Relaxed structures: Ge4Se3Te

In a sheet of Ge4Se3Te, one Ge atom in 16 (next to 2 Se and 1 Te) was replaced by Li, Al or Ga. All runs used one cell of 32 atoms, in which the atoms and the in-plane lattice relaxed.

A sheet of Ge4Se3Te, relaxed in PBEsol (GPAW) (doubtful: the k-mesh, or the interpolation on it, may be too coarse):
32
Lattice="11.4821 0.4187 0 -0.7613 11.4645 0 0 0 15.7939" pbc="T T F"
Te 0.313 5.106 6.304
Te 6.054 5.316 6.304
Te -0.067 10.839 6.304
Te 5.674 11.048 6.304
Se 3.4 2.322 6.573
Se 9.141 2.531 6.573
Se 3.019 8.054 6.573
Se 8.76 8.263 6.573
Ge 0.294 2.305 6.724
Ge 6.035 2.514 6.724
Ge 3.098 5.413 6.724
Ge 8.839 5.622 6.724
Ge -0.087 8.037 6.724
Ge 5.654 8.247 6.724
Ge 2.717 11.145 6.724
Ge 8.458 11.355 6.724
Ge 0.138 5.265 8.997
Ge 5.879 5.474 8.997
Ge -0.243 10.997 8.997
Ge 5.498 11.206 8.997
Ge 3.169 2.53 9.061
Ge 8.91 2.739 9.061
Ge 2.789 8.262 9.061
Ge 8.53 8.471 9.061
Se 0.531 2.222 9.203
Se 6.272 2.431 9.203
Se 3.204 5.186 9.203
Se 8.946 5.395 9.203
Se 0.15 7.954 9.203
Se 5.891 8.164 9.203
Se 2.824 10.918 9.203
Se 8.565 11.127 9.203

Li substituting for Ge (next to 2 Se and 1 Te) in a sheet of Ge4Se3Te, 1 in 16, spin-polarized, relaxed in PBEsol (GPAW) (doubtful: the k-mesh, or the interpolation on it, may be too coarse):
32
Lattice="11.3761 0.4245 0 -0.7446 11.3596 0 0 0 15.7939" pbc="T T F"
Te 0.293 5.08 6.068
Te 5.983 5.277 6.288
Te -0.064 10.759 6.288
Te 5.628 10.954 6.305
Se 3.367 2.307 6.569
Se 9.045 2.538 6.577
Se 2.974 7.994 6.577
Se 8.661 8.218 6.587
Ge 0.283 2.325 6.699
Ge 5.997 2.484 6.742
Ge 3.032 5.372 6.699
Ge 2.715 11.032 6.742
Ge 8.814 5.586 6.757
Ge -0.081 7.912 6.757
Ge 5.63 8.165 6.765
Ge 8.403 11.239 6.765
Li 0.186 5.176 8.948
Ge 5.871 5.39 9.03
Ge -0.188 10.859 9.03
Ge 5.489 11.079 9
Ge 3.143 2.508 9.054
Ge 8.849 2.743 9.073
Ge 2.75 8.169 9.073
Ge 8.494 8.369 9.087
Se 0.519 2.282 9.166
Se 6.205 2.432 9.22
Se 3.099 5.142 9.166
Se 8.861 5.37 9.211
Se 0.138 7.886 9.211
Se 5.83 8.086 9.24
Se 2.789 10.83 9.22
Se 8.502 11.047 9.24

Al substituting for Ge (next to 2 Se and 1 Te) in a sheet of Ge4Se3Te, 1 in 16, spin-polarized, relaxed in PBEsol (GPAW) (doubtful: the k-mesh, or the interpolation on it, may be too coarse):
32
Lattice="11.4187 0.4615 0 -0.7122 11.4058 0 0 0 15.7939" pbc="T T F"
Te 0.327 5.087 6.136
Te 6.039 5.324 6.329
Te -0.035 10.786 6.329
Te 5.674 11.026 6.32
Se 3.354 2.356 6.58
Se 9.079 2.577 6.572
Se 3.008 8.044 6.572
Se 8.74 8.26 6.574
Ge 0.311 2.304 6.697
Ge 6.014 2.529 6.747
Ge 3.094 5.388 6.697
Ge 8.858 5.603 6.724
Ge -0.024 7.953 6.724
Ge 5.673 8.222 6.749
Ge 2.743 11.097 6.747
Ge 8.463 11.314 6.749
Al 0.241 5.165 8.841
Ge 5.856 5.468 9.02
Ge -0.198 10.954 9.02
Ge 5.51 11.174 9.011
Ge 3.146 2.543 9.065
Ge 8.888 2.744 9.062
Ge 2.823 8.217 9.062
Ge 8.548 8.433 9.065
Se 0.496 2.422 9.207
Se 6.235 2.467 9.223
Se 2.995 5.192 9.207
Se 9.08 5.417 9.225
Se 0.184 7.751 9.225
Se 5.884 8.148 9.225
Se 2.827 10.884 9.223
Se 8.559 11.112 9.225

Ga substituting for Ge (next to 2 Se and 1 Te) in a sheet of Ge4Se3Te, 1 in 16, relaxed in PBEsol (GPAW) (doubtful: the k-mesh, or the interpolation on it, may be too coarse):
32
Lattice="11.4431 0.4541 0 -0.722 11.4293 0 0 0 15.7939" pbc="T T F"
Te 0.319 5.102 6.218
Te 6.038 5.316 6.246
Te -0.03 10.82 6.246
Te 5.689 11.034 6.296
Se 3.405 2.317 6.567
Se 9.091 2.542 6.579
Se 3.043 8.068 6.579
Se 8.744 8.279 6.585
Ge 0.249 2.297 6.725
Ge 6.017 2.514 6.714
Ge 3.101 5.459 6.725
Ge 5.675 8.234 6.728
Ge 2.755 11.128 6.714
Ge 8.473 11.335 6.728
Ge 8.865 5.658 6.76
Ge -0.081 7.972 6.76
Ge 3.159 2.539 9.049
Ge 5.943 5.446 8.982
Ge -0.169 10.901 8.982
Ge 5.526 11.181 8.989
Ge 8.87 2.77 9.069
Ge 2.793 8.264 9.069
Ge 8.537 8.465 9.078
Se 0.521 2.211 9.172
Se 6.227 2.453 9.195
Ga 0.242 5.171 9.205
Se 3.214 5.196 9.172
Se 8.841 5.405 9.206
Se 0.169 8.022 9.206
Se 5.895 8.144 9.204
Se 2.837 10.926 9.195
Se 8.585 11.125 9.204
